Relaxed structures: Li4Ca3Si2N6

In Li4Ca3Si2N6, one N atom in 12 (4-fold site) was replaced by C, O or P. All runs used one cell of 30 atoms, in which the atoms and the lattice relaxed.

C substituting for N (4-fold site) in Li4Ca3Si2N6 (C2/m), 1 in 12, spin-polarized, relaxed in r2SCAN:
30
Lattice="-5.8245 0 -0.0036 2.8646 -4.8305 5.986 2.8646 4.8305 5.986" pbc="T T T"
Ca -5.794 0 0.026
Si -2.23 0 1.982
C -4.12 0 2.17
Ca -0.062 -1.789 3.031
Ca -0.062 1.789 3.031
N -1.809 0 3.807
Si -3.627 0 4.024
N -1.284 -3.381 4.709
N 1.644 -1.457 4.746
N 1.644 1.457 4.746
N -1.284 3.381 4.709
Li 0.792 -3.16 5.228
Li -2.145 -1.694 5.228
Li -2.145 1.694 5.228
Li 0.792 3.16 5.228
Ca -0.05 0 5.99
Li -0.854 -3.113 6.687
Li -0.854 3.113 6.687
Li 2.056 -1.694 6.752
Li 2.056 1.694 6.752
N -1.712 -1.44 7.228
N -1.712 1.44 7.228
N 1.184 -3.372 7.253
N 1.184 3.372 7.253
Si 3.537 0 7.962
N 1.736 0 8.176
Ca -0.084 -1.789 8.975
Ca -0.084 1.789 8.975
N 3.944 0 9.757
Si 2.141 0 9.974

C substituting for N (4-fold site) in Li4Ca3Si2N6 (C2/m), 1 in 12, spin-polarized, relaxed in PBEsol:
30
Lattice="-5.8006 0 -0.0006 2.8498 -4.8215 5.9677 2.8498 4.8215 5.9677" pbc="T T T"
Ca -5.767 0 0.033
Si -2.224 0 1.977
C -4.112 0 2.161
Ca -0.063 -1.772 3.025
Ca -0.063 1.772 3.025
N -1.792 0 3.804
Si -3.62 0 4.008
N -1.29 -3.368 4.696
N 1.627 -1.46 4.736
N 1.627 1.46 4.736
N -1.29 3.368 4.696
Li 0.786 -3.159 5.21
Li -2.136 -1.684 5.211
Li -2.136 1.684 5.211
Li 0.786 3.159 5.21
Ca -0.047 0 5.979
Li -0.858 -3.113 6.674
Li 2.045 -1.69 6.736
Li 2.045 1.69 6.736
Li -0.858 3.113 6.674
N 1.185 -3.36 7.23
N -1.7 -1.441 7.204
N -1.7 1.441 7.204
N 1.185 3.36 7.23
Si 3.522 0 7.937
N 1.712 0 8.141
Ca -0.09 -1.788 8.949
Ca -0.09 1.788 8.949
N 3.93 0 9.732
Si 2.119 0 9.943

O substituting for N (4-fold site) in Li4Ca3Si2N6 (C2/m), 1 in 12, relaxed in r2SCAN:
30
Lattice="-5.896 0 0.0125 2.8829 -4.8428 5.8933 2.8829 4.8428 5.8933" pbc="T T T"
Si -2.118 0 2.007
O -3.913 0 2.188
Ca -0.061 -1.883 2.96
Ca -0.061 1.883 2.96
N -1.883 0 3.803
Si -3.664 0 3.994
N 1.635 -1.461 4.603
N 1.635 1.461 4.603
N -1.315 -3.397 4.679
N -1.315 3.397 4.679
Li 0.767 -3.142 5.164
Li -2.203 -1.74 5.175
Li -2.203 1.74 5.175
Li 0.767 3.142 5.164
Ca -0.155 0 5.807
Li -0.876 -3.125 6.629
Li 2.013 -1.656 6.623
Li 2.013 1.656 6.623
Li -0.876 3.125 6.629
N 1.158 -3.365 7.149
N -1.779 -1.455 7.147
N -1.779 1.455 7.147
N 1.158 3.365 7.149
Si 3.56 0 7.855
N 1.759 0 8.056
Ca -0.092 -1.756 8.835
Ca -0.092 1.756 8.835
N 3.947 0 9.66
Si 2.138 0 9.853
Ca 5.711 0 11.718

O substituting for N (4-fold site) in Li4Ca3Si2N6 (C2/m), 1 in 12, relaxed in PBEsol:
30
Lattice="-5.8265 0 0.0181 2.8433 -4.8619 5.8849 2.8433 4.8619 5.8849" pbc="T T T"
Si -2.124 0 1.998
O -3.922 0 2.191
Ca -0.066 -1.876 2.968
Ca -0.066 1.876 2.968
N -1.838 0 3.792
Si -3.621 0 4.009
N 1.606 -1.466 4.606
N 1.606 1.466 4.606
N -1.305 -3.408 4.672
N -1.305 3.408 4.672
Li 0.756 -3.147 5.155
Li -2.178 -1.755 5.168
Li -2.178 1.755 5.168
Li 0.756 3.147 5.155
Ca -0.145 0 5.827
Li -0.877 -3.122 6.62
Li 1.99 -1.677 6.622
Li 1.99 1.677 6.622
Li -0.877 3.122 6.62
N 1.154 -3.39 7.138
N -1.759 -1.463 7.139
N -1.759 1.463 7.139
N 1.154 3.39 7.138
Si 3.513 0 7.838
N 1.711 0 8.037
Ca -0.102 -1.738 8.827
Ca -0.102 1.738 8.827
N 3.916 0 9.651
Si 2.104 0 9.84
Ca 5.626 0 11.681

P substituting for N (4-fold site) in Li4Ca3Si2N6 (C2/m), 1 in 12, relaxed in r2SCAN:
30
Lattice="-5.9277 0 0.0054 2.906 -4.8832 6.0398 2.906 4.8832 6.0398" pbc="T T T"
P -4.392 0 2.043
Si -2.137 0 2.022
Ca -0.085 -1.936 3.096
Ca -0.085 1.936 3.096
N -1.905 0 3.848
Si -3.689 0 4.194
N -1.328 -3.42 4.713
N -1.328 3.42 4.713
N 1.675 -1.469 4.862
N 1.675 1.469 4.862
Li 0.798 -3.169 5.322
Li -2.181 -1.72 5.297
Li -2.181 1.72 5.297
Li 0.798 3.169 5.322
Ca -0.024 0 6.122
Li -0.908 -3.084 6.691
Li -0.908 3.084 6.691
Li 2.12 -1.718 6.833
Li 2.12 1.718 6.833
N 1.249 -3.41 7.337
N -1.721 -1.428 7.308
N -1.721 1.428 7.308
N 1.249 3.41 7.337
Si 3.619 0 8.039
N 1.807 0 8.243
Ca -0.117 -1.904 9.033
Ca -0.117 1.904 9.033
N 3.974 0 9.857
Si 2.151 0 10.044
Ca 5.73 0 11.92

P substituting for N (4-fold site) in Li4Ca3Si2N6 (C2/m), 1 in 12, relaxed in PBEsol:
30
Lattice="-5.8969 0 0.0091 2.8871 -4.8755 6.018 2.8871 4.8755 6.018" pbc="T T T"
P -4.381 0 2.034
Si -2.12 0 2.021
Ca -0.088 -1.925 3.091
Ca -0.088 1.925 3.091
N -1.882 0 3.85
Si -3.676 0 4.182
N -1.332 -3.408 4.7
N -1.332 3.408 4.7
N 1.652 -1.474 4.842
N 1.652 1.474 4.842
Li 0.793 -3.171 5.298
Li -2.173 -1.716 5.279
Li -2.173 1.716 5.279
Li 0.793 3.171 5.298
Ca -0.032 0 6.1
Li -0.901 -3.081 6.671
Li -0.901 3.081 6.671
Li 2.102 -1.712 6.811
Li 2.102 1.712 6.811
N 1.243 -3.398 7.311
N -1.709 -1.432 7.282
N -1.709 1.432 7.282
N 1.243 3.398 7.311
Si 3.599 0 8.01
N 1.78 0 8.206
Ca -0.123 -1.896 9.002
Ca -0.123 1.896 9.002
N 3.958 0 9.83
Si 2.128 0 10.009
Ca 5.696 0 11.876
